Relaxed structures: CaLa2Ni4Ga2

Shear strain was applied to CaLa2Ni4Ga2 between [001] and [010]. The strain is the decrease of the right angle between them, in hundredths of a radian. Indices refer to the conventional cell of the ordered crystal (C2/m). Only the atoms relaxed in the strained cells.

CaLa2Ni4Ga2 (C2/m), +0.75% shear strain between [001] and [010], relaxed in r2SCAN (VASP):
{"group": "P-1", "cell": {"a": 4.162, "b": 5.545, "c": 8.203, "alpha": 98.63, "beta": 90.43, "gamma": 111.97}, "sites": [["Ca", "1a", 0, 0, 0], ["Ga", "2i", 0.3195, 0.6371, 0.2093], ["La", "2i", 0.3803, 0.7625, 0.6242], ["Ni", "2i", 0.0883, 0.1794, 0.6381], ["Ni", "2i", 0.2544, 0.5091, 0.9127]]}

CaLa2Ni4Ga2 (C2/m), +0.75% shear strain between [001] and [010], relaxed in PBEsol (VASP):
{"group": "P-1", "cell": {"a": 4.13, "b": 5.486, "c": 8.116, "alpha": 98.47, "beta": 90.43, "gamma": 112.04}, "sites": [["Ca", "1a", 0, 0, 0], ["Ga", "2i", 0.32, 0.6383, 0.2122], ["La", "2i", 0.3794, 0.7598, 0.6246], ["Ni", "2i", 0.0868, 0.1764, 0.6354], ["Ni", "2i", 0.2552, 0.5108, 0.9127]]}

CaLa2Ni4Ga2 (C2/m), +1.5% shear strain between [001] and [010], relaxed in r2SCAN (VASP):
{"group": "P-1", "cell": {"a": 4.162, "b": 5.543, "c": 8.203, "alpha": 98.47, "beta": 90.86, "gamma": 111.91}, "sites": [["Ca", "1a", 0, 0, 0], ["Ga", "2i", 0.3204, 0.6371, 0.2093], ["La", "2i", 0.3794, 0.7625, 0.6242], ["Ni", "2i", 0.087, 0.1794, 0.6382], ["Ni", "2i", 0.2542, 0.5092, 0.9127]]}

CaLa2Ni4Ga2 (C2/m), +1.5% shear strain between [001] and [010], relaxed in PBEsol (VASP):
{"group": "P-1", "cell": {"a": 4.13, "b": 5.484, "c": 8.116, "alpha": 98.31, "beta": 90.86, "gamma": 111.98}, "sites": [["Ca", "1a", 0, 0, 0], ["Ga", "2i", 0.3209, 0.6383, 0.2121], ["La", "2i", 0.3788, 0.7599, 0.6246], ["Ni", "2i", 0.0853, 0.1764, 0.6354], ["Ni", "2i", 0.2552, 0.511, 0.9127]]}

CaLa2Ni4Ga2 (C2/m), +2.25% shear strain between [001] and [010], relaxed in r2SCAN (VASP):
{"group": "P-1", "cell": {"a": 4.162, "b": 5.54, "c": 8.203, "alpha": 98.31, "beta": 91.29, "gamma": 111.85}, "sites": [["Ca", "1a", 0, 0, 0], ["Ga", "2i", 0.3212, 0.637, 0.2093], ["La", "2i", 0.3786, 0.7626, 0.6241], ["Ni", "2i", 0.0857, 0.1795, 0.6382], ["Ni", "2i", 0.2541, 0.5093, 0.9126]]}

CaLa2Ni4Ga2 (C2/m), +2.25% shear strain between [001] and [010], relaxed in PBEsol (VASP):
{"group": "P-1", "cell": {"a": 4.13, "b": 5.482, "c": 8.116, "alpha": 98.15, "beta": 91.29, "gamma": 111.92}, "sites": [["Ca", "1a", 0, 0, 0], ["Ga", "2i", 0.3218, 0.6383, 0.2121], ["La", "2i", 0.3779, 0.7599, 0.6246], ["Ni", "2i", 0.0839, 0.1763, 0.6355], ["Ni", "2i", 0.255, 0.5111, 0.9127]]}
